Relaxed structures: MgSn5O6

Biaxial strain was applied to MgSn5O6 in the (001) plane. Positive strain is tensile. Indices refer to the conventional cell of the ordered crystal (P4mm). The atoms and the rest of the lattice relaxed, so that the only stress is the imposed one.

MgSn5O6 (P4mm), -0.8% biaxial strain in the (001) plane, relaxed in r2SCAN+D3(BJ) (VASP):
{"group": "P4mm", "cell": {"a": 3.789, "c": 14.332}, "sites": [["Mg", "1b", 0.5, 0.5, 0.2981], ["O", "2c", 0, 0.5, 0.3312], ["O", "2c", 0, 0.5, 0.6636], ["O", "2c", 0, 0.5, 0.9969], ["Sn", "1a", 0, 0, 0.0756], ["Sn", "1a", 0, 0, 0.4078], ["Sn", "1a", 0, 0, 0.7414], ["Sn", "1b", 0.5, 0.5, 0.5803], ["Sn", "1b", 0.5, 0.5, 0.9133]]}

MgSn5O6 (P4mm), -0.8% biaxial strain in the (001) plane, relaxed in PBE+D3(BJ) (VASP):
{"group": "P4mm", "cell": {"a": 3.833, "c": 14.058}, "sites": [["Mg", "1b", 0.5, 0.5, 0.2942], ["O", "2c", 0, 0.5, 0.001], ["O", "2c", 0, 0.5, 0.3264], ["O", "2c", 0, 0.5, 0.6628], ["Sn", "1a", 0, 0, 0.0824], ["Sn", "1a", 0, 0, 0.4059], ["Sn", "1a", 0, 0, 0.7434], ["Sn", "1b", 0.5, 0.5, 0.5779], ["Sn", "1b", 0.5, 0.5, 0.9156]]}

MgSn5O6 (P4mm), +0.8% biaxial strain in the (001) plane, relaxed in r2SCAN+D3(BJ) (VASP):
{"group": "P4mm", "cell": {"a": 3.85, "c": 14.128}, "sites": [["Mg", "1b", 0.5, 0.5, 0.3004], ["O", "2c", 0, 0.5, 0.3304], ["O", "2c", 0, 0.5, 0.6629], ["O", "2c", 0, 0.5, 0.9973], ["Sn", "1a", 0, 0, 0.0761], ["Sn", "1a", 0, 0, 0.4068], ["Sn", "1a", 0, 0, 0.7408], ["Sn", "1b", 0.5, 0.5, 0.5804], ["Sn", "1b", 0.5, 0.5, 0.9143]]}

MgSn5O6 (P4mm), +0.8% biaxial strain in the (001) plane, relaxed in PBE+D3(BJ) (VASP):
{"group": "P4mm", "cell": {"a": 3.895, "c": 13.828}, "sites": [["Mg", "1b", 0.5, 0.5, 0.2962], ["O", "2c", 0, 0.5, 0.0019], ["O", "2c", 0, 0.5, 0.325], ["O", "2c", 0, 0.5, 0.6621], ["Sn", "1a", 0, 0, 0.0835], ["Sn", "1a", 0, 0, 0.4044], ["Sn", "1a", 0, 0, 0.743], ["Sn", "1b", 0.5, 0.5, 0.5779], ["Sn", "1b", 0.5, 0.5, 0.917]]}

MgSn5O6 (P4mm), +1.6% biaxial strain in the (001) plane, relaxed in r2SCAN+D3(BJ) (VASP):
{"group": "P4mm", "cell": {"a": 3.881, "c": 14.016}, "sites": [["Mg", "1b", 0.5, 0.5, 0.3014], ["O", "2c", 0, 0.5, 0.3297], ["O", "2c", 0, 0.5, 0.6625], ["O", "2c", 0, 0.5, 0.9978], ["Sn", "1a", 0, 0, 0.0767], ["Sn", "1a", 0, 0, 0.406], ["Sn", "1a", 0, 0, 0.7405], ["Sn", "1b", 0.5, 0.5, 0.5803], ["Sn", "1b", 0.5, 0.5, 0.9151]]}

MgSn5O6 (P4mm), +1.6% biaxial strain in the (001) plane, relaxed in PBE+D3(BJ) (VASP):
{"group": "P4mm", "cell": {"a": 3.926, "c": 13.704}, "sites": [["Mg", "1b", 0.5, 0.5, 0.2971], ["O", "2c", 0, 0.5, 0.0025], ["O", "2c", 0, 0.5, 0.3241], ["O", "2c", 0, 0.5, 0.6617], ["Sn", "1a", 0, 0, 0.0843], ["Sn", "1a", 0, 0, 0.4036], ["Sn", "1a", 0, 0, 0.7427], ["Sn", "1b", 0.5, 0.5, 0.5778], ["Sn", "1b", 0.5, 0.5, 0.9179]]}

MgSn5O6 (P4mm), +1.6% biaxial strain in the (001) plane, other dimensions held, relaxed in r2SCAN+D3(BJ) (VASP):
{"group": "P4mm", "cell": {"a": 3.881, "c": 14.228}, "sites": [["Mg", "1b", 0.5, 0.5, 0.3035], ["O", "2c", 0, 0.5, 0.3317], ["O", "2c", 0, 0.5, 0.6626], ["O", "2c", 0, 0.5, 0.996], ["Sn", "1a", 0, 0, 0.0738], ["Sn", "1a", 0, 0, 0.4069], ["Sn", "1a", 0, 0, 0.7395], ["Sn", "1b", 0.5, 0.5, 0.5814], ["Sn", "1b", 0.5, 0.5, 0.9144]]}

MgSn5O6 (P4mm), +1.6% biaxial strain in the (001) plane, other dimensions held, relaxed in PBE+D3(BJ) (VASP):
{"group": "P4mm", "cell": {"a": 3.926, "c": 13.943}, "sites": [["Mg", "1b", 0.5, 0.5, 0.2992], ["O", "2c", 0, 0.5, 0.0008], ["O", "2c", 0, 0.5, 0.3262], ["O", "2c", 0, 0.5, 0.6617], ["Sn", "1a", 0, 0, 0.0812], ["Sn", "1a", 0, 0, 0.4043], ["Sn", "1a", 0, 0, 0.7415], ["Sn", "1b", 0.5, 0.5, 0.579], ["Sn", "1b", 0.5, 0.5, 0.9174]]}
